Magnetic moments of Sr2CaNi3O6 (Fmmm)

The starting structure is that of Ba2CaPd3O6 (Fmmm), with Pd replaced by Ni, and Ba replaced by Sr.

VASP relaxed the atoms and the lattice in PBE+U, with PBE PAW potentials (O, Ca_pv, Ni_pv, Sr_sv), a 520 eV cutoff, Gaussian smearing of 0.05 eV, U = 6.2 eV on Ni d and 4×4×4 k-points along the computed cell's own vectors. The spins are collinear and spin–orbit coupling is left out, so no moment has an orbital part. An atom's moment is the part within a sphere round it, so the atoms' moments needn't add up to the cell's. In a test, such moments on V to Ni lay typically 0.2 to 0.4 μB from measured ordered moments. In a test, a search of spin orders like the one below ended with antiparallel spins for three in four known antiferromagnets, and with parallel ones for seven in eight ferromagnets.

Computing times, on virtual CPUs of a shared Intel Xeon server
Method | k-points | Work | Runs | Total CPU time
PBE+U (VASP) | 4×4×4 | 1 cell of 24 atoms, relaxed | 18 | 61 h
A total includes any relaxation, mostly from another method's geometry, and further runs for band edges, spin states, other properties or references, whose cells and meshes can differ.

The PBE+U formation energy is against the pure elements, each relaxed by the same method but with no U on Ni. It includes the fitted corrections of Wang et al. (2021) that the Materials Project uses: −0.687 eV for each O and −2.541 eV for each Ni. In a test on known compounds, such values lay typically 0.05 eV per atom from measured enthalpies, and over 0.18 in one case of ten. It doesn't show whether the crystal is stable against other compounds.

Property | Method and value
Net spin moment of the 24-atom cell | PBE+U gives 0.00 μB
Formation energy | PBE+U gives −1.987 eV/atom
Volume | PBE+U gives 14.08 Å³ per atom

In PBE+U the state given has antiparallel spins that cancel, and a gap at the computed k-points. Its spins started with sizes of 3 μB on Ni. The crystal was first relaxed from a start with parallel spins, and two other patterns of signs were then tried at that geometry. The lower lay 40 meV per atom of Ni below the first state, so it was relaxed in its turn and is the one given. The first had parallel spins, with a net moment of 12.00 μB for this cell. An order that wasn't tried may lie lower. The relaxation kept the symmetry of the atoms and their starting spins. Any distortions of under 0.02 Å were then averaged out.

The crystal is orthorhombic (Fmmm). Its 24-atom cell in JSON:
{"lattice_angstrom": [[0.0, 5.6291, 6.7521], [4.4455, 0.0, 6.7521], [4.4455, 5.6291, 0.0]], "species": ["O", "O", "O", "O", "O", "O", "O", "O", "O", "O", "O", "O", "Ca", "Ca", "Ni", "Ni", "Ni", "Ni", "Ni", "Ni", "Sr", "Sr", "Sr", "Sr"], "fractional": [[0.329, 0.4655, 0.9], [0.3056, 0.9, 0.4655], [0.9, 0.3056, 0.329], [0.4655, 0.329, 0.3056], [0.671, 0.5345, 0.1], [0.6944, 0.1, 0.5345], [0.7072, 0.9478, 0.0522], [0.5345, 0.671, 0.6944], [0.9478, 0.7072, 0.2928], [0.0522, 0.2928, 0.7072], [0.2928, 0.0522, 0.9478], [0.1, 0.6944, 0.671], [0.6785, 0.6785, 0.3215], [0.3215, 0.3215, 0.6785], [0.7106, 0.0167, 0.2894], [0.9833, 0.2894, 0.0167], [0.0167, 0.7106, 0.9833], [0.2894, 0.9833, 0.7106], [0.3287, 0.6713, 0.6713], [0.6713, 0.3287, 0.3287], [0.75, 0.75, 0.75], [0.25, 0.25, 0.25], [0.2495, 0.7505, 0.2495], [0.7505, 0.2495, 0.7505]]}

Spin moments in μB, in the same order of atoms:
PBE+U: −0.06 −0.06 0.06 0.06 0.06 0.06 0.00 −0.06 0.00 0.00 0.00 −0.06 0.00 0.00 1.70 1.70 −1.70 −1.70 0.01 −0.01 0.00 0.00 0.00 0.00